Relaxed structures: Ga3Al2As5

In Ga3Al2As5, one Ga atom in 9 (site 2 of 2) was replaced by Zn, In or Sn. All runs used one cell of 30 atoms, in which the atoms and the lattice relaxed.

Ga3Al2As5 (Cm), relaxed in r2SCAN (VASP):
{"group": "Cm", "cell": {"a": 6.944, "b": 20.048, "c": 4.01, "beta": 125.25}, "sites": [["Al", "4b", 0.4992, 0.3, 0.9993], ["As", "2a", 0.2508, 0.5, 0.2505], ["As", "4b", 0.2499, 0.1001, 0.2499], ["As", "4b", 0.2501, 0.2999, 0.2502], ["Ga", "2a", 0.0007, 0, 0.0004], ["Ga", "4b", 0.0001, 0.4003, 0.0001]]}

Ga3Al2As5 (Cm), relaxed in PBEsol (GPAW):
{"group": "Cm", "cell": {"a": 6.964, "b": 20.108, "c": 4.021, "beta": 125.24}, "sites": [["Al", "4b", 0.4992, 0.2999, 0.9992], ["As", "2a", 0.2505, 0.5, 0.2506], ["As", "4b", 0.2495, 0.1003, 0.2496], ["As", "4b", 0.2505, 0.2998, 0.2506], ["Ga", "2a", 0.0008, 0, 0.0008], ["Ga", "4b", 0, 0.4001, 0]]}

Zn substituting for Ga (site 2 of 2) in Ga3Al2As5 (Cm), 1 in 9, relaxed in r2SCAN (VASP):
30
Lattice="-4.0148 0.0012 -5.6803 -7.9852 -0.0009 5.6488 -2.0076 10.0289 -2.8421" pbc="T T T"
Ga -8.001 8.031 -5.682
As -6.009 4.019 -4.268
As -10.022 8.026 -4.27
As -6.008 8.023 -4.27
Ga -5.995 2.001 -2.861
Ga -13.969 10.014 -2.888
Ga -6.007 10.011 -2.869
Al -10.025 6.013 -2.847
Al -6.008 6.036 -2.849
As -8.004 2.013 -1.442
As -4 2.004 -1.429
As -12.008 6.016 -1.434
As -8.015 6.022 -1.432
As -4.002 6.024 -1.431
As -12.011 10.011 -1.43
As -4.001 10.025 -1.436
Al -11.993 4.015 -0.052
Ga -8.019 0.01 -0.023
Al -8.001 4.015 -0.014
Al -3.989 4.016 -0.014
Zn -11.987 8.017 -0.039
Ga -8.02 8.029 -0.005
As -6.011 -0.001 1.406
As -10.01 4.022 1.387
As -5.995 4.012 1.396
As -10.019 8.019 1.4
Ga -9.984 1.995 2.772
Ga -5.993 2.004 2.818
Al -9.957 6.028 2.815
As -8.004 1.995 4.229

Zn substituting for Ga (site 2 of 2) in Ga3Al2As5 (Cm), 1 in 9, relaxed in PBEsol (GPAW):
30
Lattice="-4.0251 0.0012 -5.6965 -8.0005 -0.0007 5.6613 -2.013 10.0539 -2.8501" pbc="T T T"
Ga -8.014 8.048 -5.697
As -6.024 4.032 -4.283
As -10.042 8.04 -4.282
As -6.004 8.038 -4.292
Ga -6.009 2.008 -2.871
Al -10.049 6.025 -2.856
Al -6.021 6.052 -2.86
Ga -13.998 10.036 -2.899
Ga -6.021 10.033 -2.879
As -8.024 2.02 -1.446
As -4.01 2.012 -1.431
As -12.035 6.046 -1.434
As -8.033 6.035 -1.442
As -4.01 6.037 -1.439
As -12.038 10.023 -1.426
As -4.01 10.049 -1.441
As -8.036 10.05 -1.442
Al -12.019 4.031 -0.057
Ga -8.039 0.008 -0.023
Al -8.019 4.027 -0.018
Al -3.996 4.029 -0.016
Zn -12.011 8.037 -0.043
Ga -8.037 8.046 -0.004
As -10.032 4.036 1.387
As -6.008 4.025 1.395
As -10.055 8.035 1.393
Ga -10.006 2.002 2.777
Ga -6.008 2.011 2.822
Al -9.975 6.045 2.819
As -8.022 2.004 4.242

In substituting for Ga (site 2 of 2) in Ga3Al2As5 (Cm), 1 in 9, relaxed in r2SCAN (VASP):
30
Lattice="-4.0311 0.0011 -5.6991 -8.0607 -0.001 5.6979 -2.0156 10.075 -2.8514" pbc="T T T"
Al -4.035 3.992 -5.696
Ga -8.088 8.067 -5.695
In -4.031 8.06 -5.701
As -6.046 4.038 -4.28
As -10.079 8.059 -4.269
As -6.153 8.057 -4.194
Ga -6.037 2.017 -2.863
Al -10.061 6.022 -2.871
Al -6.065 6.03 -2.82
Al -2.014 6.022 -2.843
As -12.08 5.918 -1.495
As -8.047 2.033 -1.444
As -4.027 2.014 -1.431
As -8.076 6.034 -1.41
As -4.031 6.046 -1.425
As -4.029 10.073 -1.431
Ga -12.09 0.025 -0.006
Ga -8.043 0.026 -0.029
Ga -4.049 0.018 0.021
Al -8.064 4.025 0.009
Al -4.024 4.024 -0.008
Ga -8.042 8.064 0.001
As -6.058 0.009 1.437
As -10.064 0.116 1.355
As -10.088 4.043 1.407
As -6.035 4.015 1.404
As -9.972 8.056 1.506
Ga -10.077 2.051 2.842
Ga -6.048 2.015 2.856
As -8.073 2.009 4.261

In substituting for Ga (site 2 of 2) in Ga3Al2As5 (Cm), 1 in 9, relaxed in PBEsol (GPAW):
30
Lattice="-4.0408 0.0008 -5.7126 -8.0784 -0.0008 5.7103 -2.0204 10.0983 -2.8577" pbc="T T T"
Al -4.044 4.005 -5.709
Ga -8.102 8.083 -5.71
In -4.04 8.072 -5.714
As -6.06 4.051 -4.293
As -10.101 8.075 -4.278
As -6.156 8.072 -4.208
Ga -6.054 2.026 -2.87
Ga -2.022 2.054 -2.86
Al -10.082 6.036 -2.878
Al -6.078 6.043 -2.827
Al -2.019 6.035 -2.85
As -12.106 5.938 -1.497
As -8.069 2.041 -1.445
As -4.039 2.021 -1.433
As -8.093 6.048 -1.416
As -4.04 6.058 -1.432
Ga -12.119 0.022 -0.005
Ga -8.063 0.023 -0.029
Ga -4.056 0.017 0.02
Al -8.083 4.037 0.009
Al -4.033 4.035 -0.01
Ga -8.06 8.083 0
As -6.072 0.01 1.44
As -2.019 0 1.426
As -10.088 0.102 1.366
As -6.048 4.029 1.404
As -10.111 4.052 1.409
As -10.003 8.07 1.503
Ga -6.063 2.025 2.861
As -8.091 2.017 4.273

Sn substituting for Ga (site 2 of 2) in Ga3Al2As5 (Cm), 1 in 9, relaxed in r2SCAN (VASP):
30
Lattice="-4.0564 -0.0003 -5.731 -8.0723 0.0003 5.7024 -2.0282 10.1156 -2.865" pbc="T T T"
Ga -4.073 0.043 -5.734
Al -4.06 3.99 -5.711
Ga -8.133 8.095 -5.749
As -6.083 4.056 -4.314
As -10.118 8.09 -4.302
As -6.209 8.092 -4.209
Ga -6.067 2.032 -2.885
Ga -2.027 2.075 -2.853
Al -10.083 6.041 -2.916
Al -2.04 6.03 -2.858
Al -6.09 6.041 -2.842
As -12.124 5.899 -1.551
As -8.081 2.04 -1.463
As -4.052 2.024 -1.446
As -8.107 6.054 -1.432
As -4.053 6.064 -1.44
Ga -8.053 0.025 -0.056
Ga -4.059 0.035 0.017
Al -8.085 4.038 -0.009
Al -4.038 4.036 -0.018
Sn -12.112 8.09 -0.032
Ga -8.04 8.097 -0.026
As -10.099 0.154 1.315
As -6.076 0.012 1.432
As -2.024 0.004 1.428
As -6.053 4.032 1.396
As -10.116 4.055 1.389
As -9.954 8.091 1.523
Ga -6.056 2.027 2.854
As -8.087 2.025 4.261

Sn substituting for Ga (site 2 of 2) in Ga3Al2As5 (Cm), 1 in 9, relaxed in PBEsol (GPAW):
30
Lattice="-4.0746 -0.001 -5.7536 -8.0838 0.0008 5.7073 -2.0371 10.1404 -2.8751" pbc="T T T"
Ga -4.098 0.04 -5.753
Ga -8.157 8.111 -5.783
Al -4.076 4.008 -5.727
As -6.107 0.007 -4.319
As -6.107 4.066 -4.337
As -10.151 8.105 -4.329
As -6.223 8.108 -4.234
Ga -6.085 2.041 -2.897
Ga -2.034 2.073 -2.852
Al -6.103 6.05 -2.863
Al -2.057 6.045 -2.872
Al -10.107 6.061 -2.94
As -12.159 5.938 -1.566
As -8.107 2.047 -1.472
As -4.068 2.036 -1.45
As -8.127 6.064 -1.456
As -4.069 6.074 -1.451
Ga -8.065 0.017 -0.07
Ga -8.056 8.111 -0.052
Ga -4.061 0.038 0.009
Al -8.1 4.049 -0.021
Al -4.049 4.049 -0.02
Sn -12.149 8.108 -0.044
As -10.122 0.131 1.314
As -6.087 0.012 1.424
As -6.071 4.048 1.393
As -10.133 4.061 1.381
As -9.996 8.109 1.492
Ga -6.057 2.035 2.852
As -8.092 2.038 4.267
